Crystal record: Pd3SeS5 (P3m1)

Pd3SeS5 was built from Pt3SeS5 (P3m1; itself made from PtS2 by substitution) by replacing Pt by Pd.

r2SCAN+D3(BJ): meta-GGA DFT (our DFT code), gave the structure
rVV10: plane-wave DFT (our DFT code), relaxed for itself

Computing times, on virtual CPUs of a shared AMD EPYC server
Method | k-points | One run
r2SCAN+D3(BJ) (our DFT code) | 10×10×2 | 49 s on 1 CPU
rVV10 (our DFT code) | 10×10×2 | 34 s on 1 CPU
r2SCAN (our DFT code) | 10×10×2 | 41 s on 1 CPU
HSE06+D3(BJ) (VASP) | 6×6×1 | not given
One run is the wall time to compute the 9-atom cell from scratch, at fixed geometry with those k-points, plus any analysis of its bands, orbitals and charges, which differs between methods.

The formation energy's elemental references include the S8 molecule. The density of states is a broadened average over interpolated bands, and can be 20% or more from the value at the Fermi level itself.

The crystal is trigonal (P3m1). Its primitive cell in fractional coordinates:
a, b, c = 3.588, 3.588, 14.323 Å; α, β, γ = 90°, 90°, 120°
S 0.6667 0.3333 0.2399
S 0.3333 0.6667 0.084
S 0.6667 0.3333 0.5871
S 0.6667 0.3333 0.9148
S 0.3333 0.6667 0.7569
Se 0.3333 0.6667 0.4204
Pd 0 0 0.9994
Pd 0 0 0.3255
Pd 0 0 0.6721

Formation energy (eV/atom): r2SCAN+D3(BJ) gives −0.317, rVV10 gives −0.296
Volume per atom (Å³): r2SCAN+D3(BJ) gives 17.74, rVV10 gives 18.71
Bulk modulus (GPa): rVV10 gives 59
Density of states at E_F (states/eV per atom): r2SCAN+D3(BJ) gives 0.33, rVV10 gives 0.39
Shear modulus (GPa): rVV10 gives 30
Highest phonon at Γ (cm⁻¹): r2SCAN+D3(BJ) gives 329, rVV10 gives 299

It has no band gap in r2SCAN+D3(BJ), and the states at the Fermi level are mainly S p and Pd d. With 13×13×3 k-points in place of 10×10×2, r2SCAN+D3(BJ) gives a density of states at E_F of 0.30 states/eV per atom.

At 0 K, r2SCAN+D3(BJ) finds no imaginary vibration at the zone centre.